Crystal record: Hf3TaWC5 (Imm2)

This crystal was built from Ta4WC5 (Immm; itself made from TaC by substitution) by replacing 75% of the Ta by Hf in an ordered pattern.

We optimised the atoms and lattice with plane-wave PBEsol in GPAW, keeping the symmetry. For comparison we relaxed it with the machine-learned potential PET-MAD-S 1.6.

Computing times, on virtual CPUs of a shared server
Method | k-points | One run
PBEsol (GPAW) | 10×10×10 | 9 min on 8 CPUs
PET-MAD-S 1.6 | n/a | under 1 s on 1 CPU
One run is the wall time to compute the 10-atom cell from scratch, at fixed geometry with those k-points, plus any analysis of its bands, orbitals and charges, which differs between methods.

The density of states is a broadened average over interpolated bands, and can be 20% or more from the value at the Fermi level itself. The formation energy's elemental references include diamond-cubic C.

Formation energy (eV/atom): PBEsol gives −0.727, PET-MAD-S 1.6 gives −0.813
Volume per atom (Å³): PBEsol gives 11.50, PET-MAD-S 1.6 gives 11.62
Bulk modulus (GPa): PET-MAD-S 1.6 gives 255
Density of states within 0.4 eV of E_F (states/eV per atom): PBEsol gives 0.29

It has no band gap in PBEsol.

At 0 K, PET-MAD-S 1.6 finds it unstable, with imaginary vibration in a supercell of 80 atoms (down to 82i cm⁻¹). Its PBEsol energy of mixing from Ta4WC5 and Hf4WC5 in the Immm structure is −7 meV/atom.

The crystal is orthorhombic (Imm2). Its primitive cell in JSON:
{"lattice_angstrom": [[-3.1959, 0.0, 0.0], [0.0, 4.5058, 0.0], [1.598, -2.2529, -7.9848]], "species": ["C", "C", "C", "C", "C", "Hf", "Hf", "Hf", "Ta", "W"], "fractional": [[0.7032, 0.2032, 0.4064], [0.0955, 0.5955, 0.1909], [0.5, 0.0, 0.9999], [0.9011, 0.4011, 0.8022], [0.3005, 0.8005, 0.6011], [0.6984, 0.6984, 0.3969], [0.0997, 0.0997, 0.1994], [0.9007, 0.9007, 0.8014], [0.3018, 0.3018, 0.6037], [0.4991, 0.4991, 0.9982]]}